Relaxed structures: Ba2TaRuO6

In Ba2TaRuO6, one O atom in 24 (next to 2 Ta) was replaced by N or P. All runs used one cell of 40 atoms, in which the atoms and the lattice relaxed.

Ba2TaRuO6 (P4/mmm), spin-polarized, relaxed in r2SCAN:
{"group": "P4/mmm", "cell": {"a": 5.756, "c": 4.044}, "sites": [["Ba", "2f", 0, 0.5, 0], ["O", "1a", 0, 0, 0], ["O", "1c", 0.5, 0.5, 0], ["O", "4k", 0.2576, 0.2576, 0.5], ["Ru", "1b", 0, 0, 0.5], ["Ta", "1d", 0.5, 0.5, 0.5]]}

Ba2TaRuO6 (P4/mmm), spin-polarized, relaxed in PBEsol (doubtful):
{"group": "P4/mmm", "cell": {"a": 5.709, "c": 4.008}, "sites": [["Ba", "2f", 0, 0.5, 0], ["O", "1a", 0, 0, 0], ["O", "1c", 0.5, 0.5, 0], ["O", "4k", 0.2557, 0.2557, 0.5], ["Ru", "1b", 0, 0, 0.5], ["Ta", "1d", 0.5, 0.5, 0.5]]}

Ba2TaRuO6 (P4/mmm), spin-polarized, relaxed in r2SCAN+rVV10:
{"group": "P4/mmm", "cell": {"a": 5.736, "c": 4.033}, "sites": [["Ba", "2f", 0, 0.5, 0], ["O", "1a", 0, 0, 0], ["O", "1c", 0.5, 0.5, 0], ["O", "4k", 0.2572, 0.2572, 0.5], ["Ru", "1b", 0, 0, 0.5], ["Ta", "1d", 0.5, 0.5, 0.5]]}

Ba2TaRuO6 (P4/mmm), spin-polarized, relaxed in HSE06:
{"group": "P4/mmm", "cell": {"a": 5.743, "c": 4.026}, "sites": [["Ba", "2f", 0, 0.5, 0], ["O", "1a", 0, 0, 0], ["O", "1c", 0.5, 0.5, 0], ["O", "4k", 0.2579, 0.2579, 0.5], ["Ru", "1b", 0, 0, 0.5], ["Ta", "1d", 0.5, 0.5, 0.5]]}

N substituting for O (next to 2 Ta) in Ba2TaRuO6 (P4/mmm), 1 in 24, spin-polarized, relaxed in r2SCAN:
{"group": "I4/mmm", "cell": {"a": 8.127, "c": 16.203}, "sites": [["Ba", "8f", 0.25, 0.25, 0.25], ["Ba", "8h", 0.25, 0.25, 0], ["N", "2b", 0, 0, 0.5], ["O", "2a", 0, 0, 0], ["O", "4c", 0, 0.5, 0], ["O", "4d", 0, 0.5, 0.25], ["O", "4e", 0, 0, 0.2475], ["O", "16n", 0, 0.2439, 0.1246], ["O", "16n", 0, 0.245, 0.3733], ["Ru", "8g", 0, 0.5, 0.1251], ["Ta", "4e", 0, 0, 0.1259], ["Ta", "4e", 0, 0, 0.3797]]}

N substituting for O (next to 2 Ta) in Ba2TaRuO6 (P4/mmm), 1 in 24, spin-polarized, relaxed in PBEsol (doubtful):
{"group": "I4/mmm", "cell": {"a": 8.077, "c": 16.006}, "sites": [["Ba", "8f", 0.25, 0.25, 0.25], ["Ba", "8h", 0.2493, 0.2493, 0.5], ["N", "2b", 0, 0, 0.5], ["O", "2a", 0, 0, 0], ["O", "4c", 0, 0.5, 0], ["O", "4d", 0, 0.5, 0.25], ["O", "4e", 0, 0, 0.2481], ["O", "16n", 0, 0.2452, 0.1246], ["O", "16n", 0, 0.2465, 0.3732], ["Ru", "8g", 0, 0.5, 0.1253], ["Ta", "4e", 0, 0, 0.1255], ["Ta", "4e", 0, 0, 0.3787]]}

N substituting for O (next to 2 Ta) in Ba2TaRuO6 (P4/mmm), 1 in 24, spin-polarized, relaxed in r2SCAN+rVV10:
{"group": "I4/mmm", "cell": {"a": 8.099, "c": 16.16}, "sites": [["Ba", "8f", 0.25, 0.25, 0.25], ["Ba", "8h", 0.2499, 0.2499, 0.5], ["N", "2b", 0, 0, 0.5], ["O", "2a", 0, 0, 0], ["O", "4c", 0, 0.5, 0], ["O", "4d", 0, 0.5, 0.25], ["O", "4e", 0, 0, 0.2477], ["O", "16n", 0, 0.2443, 0.1246], ["O", "16n", 0, 0.2454, 0.3733], ["Ru", "8g", 0, 0.5, 0.1251], ["Ta", "4e", 0, 0, 0.1258], ["Ta", "4e", 0, 0, 0.3795]]}

N substituting for O (next to 2 Ta) in Ba2TaRuO6 (P4/mmm), 1 in 24, spin-polarized, relaxed in HSE06:
{"group": "I4/mmm", "cell": {"a": 8.121, "c": 16.087}, "sites": [["Ba", "8f", 0.25, 0.25, 0.25], ["Ba", "8h", 0.2498, 0.2498, 0.5], ["N", "2b", 0, 0, 0.5], ["O", "2a", 0, 0, 0], ["O", "4c", 0, 0.5, 0], ["O", "4d", 0, 0.5, 0.25], ["O", "4e", 0, 0, 0.248], ["O", "16n", 0, 0.2433, 0.1248], ["O", "16n", 0, 0.2451, 0.3734], ["Ru", "8g", 0, 0.5, 0.1253], ["Ta", "4e", 0, 0, 0.1258], ["Ta", "4e", 0, 0, 0.3794]]}

P substituting for O (next to 2 Ta) in Ba2TaRuO6 (P4/mmm), 1 in 24, spin-polarized, relaxed in r2SCAN:
{"group": "I4/mmm", "cell": {"a": 8.122, "c": 16.768}, "sites": [["Ba", "8f", 0.25, 0.25, 0.25], ["Ba", "8h", 0.2442, 0.2442, 0], ["O", "2a", 0, 0, 0], ["O", "4c", 0, 0.5, 0], ["O", "4d", 0, 0.5, 0.25], ["O", "4e", 0, 0, 0.2418], ["O", "16n", 0, 0.2437, 0.1241], ["O", "16n", 0, 0.2462, 0.3651], ["P", "2b", 0, 0, 0.5], ["Ru", "8g", 0, 0.5, 0.1272], ["Ta", "4e", 0, 0, 0.1235], ["Ta", "4e", 0, 0, 0.3639]]}

P substituting for O (next to 2 Ta) in Ba2TaRuO6 (P4/mmm), 1 in 24, spin-polarized, relaxed in PBEsol:
{"group": "I4/mmm", "cell": {"a": 8.046, "c": 16.684}, "sites": [["Ba", "8f", 0.25, 0.25, 0.25], ["Ba", "8h", 0.2441, 0.2441, 0], ["O", "2a", 0, 0, 0], ["O", "4c", 0, 0.5, 0], ["O", "4d", 0, 0.5, 0.25], ["O", "4e", 0, 0, 0.242], ["O", "16n", 0, 0.2455, 0.124], ["O", "16n", 0, 0.248, 0.3658], ["P", "2b", 0, 0, 0.5], ["Ru", "8g", 0, 0.5, 0.1267], ["Ta", "4e", 0, 0, 0.1232], ["Ta", "4e", 0, 0, 0.3636]]}

P substituting for O (next to 2 Ta) in Ba2TaRuO6 (P4/mmm), 1 in 24, spin-polarized, relaxed in r2SCAN+rVV10:
{"group": "I4/mmm", "cell": {"a": 8.094, "c": 16.717}, "sites": [["Ba", "8f", 0.25, 0.25, 0.25], ["Ba", "8h", 0.2443, 0.2443, 0], ["O", "2a", 0, 0, 0], ["O", "4c", 0, 0.5, 0], ["O", "4d", 0, 0.5, 0.25], ["O", "4e", 0, 0, 0.2418], ["O", "16n", 0, 0.2441, 0.1241], ["O", "16n", 0, 0.2466, 0.3653], ["P", "2b", 0, 0, 0.5], ["Ru", "8g", 0, 0.5, 0.1269], ["Ta", "4e", 0, 0, 0.1234], ["Ta", "4e", 0, 0, 0.3639]]}

P substituting for O (next to 2 Ta) in Ba2TaRuO6 (P4/mmm), 1 in 24, spin-polarized, relaxed in HSE06:
{"group": "I4/mmm", "cell": {"a": 8.12, "c": 16.67}, "sites": [["Ba", "8f", 0.25, 0.25, 0.25], ["Ba", "8h", 0.2441, 0.2441, 0], ["O", "2a", 0, 0, 0], ["O", "4c", 0, 0.5, 0], ["O", "4d", 0, 0.5, 0.25], ["O", "4e", 0, 0, 0.2425], ["O", "16n", 0, 0.2423, 0.1245], ["O", "16n", 0, 0.2464, 0.3647], ["P", "2b", 0, 0, 0.5], ["Ru", "8g", 0, 0.5, 0.128], ["Ta", "4e", 0, 0, 0.1234], ["Ta", "4e", 0, 0, 0.3631]]}

P substituting for O (next to 2 Ta) in Ba2TaRuO6 (P4/mmm), 1 in 24, spin-polarized, relaxed in HISS:
{"group": "I4/mmm", "cell": {"a": 8.097, "c": 16.662}, "sites": [["Ba", "8f", 0.25, 0.25, 0.25], ["Ba", "8h", 0.2437, 0.2437, 0], ["O", "2a", 0, 0, 0], ["O", "4c", 0, 0.5, 0], ["O", "4d", 0, 0.5, 0.25], ["O", "4e", 0, 0, 0.2429], ["O", "16n", 0, 0.2415, 0.1245], ["O", "16n", 0, 0.2462, 0.3649], ["P", "2b", 0, 0, 0.5], ["Ru", "8g", 0, 0.5, 0.1274], ["Ta", "4e", 0, 0, 0.1234], ["Ta", "4e", 0, 0, 0.3632]]}
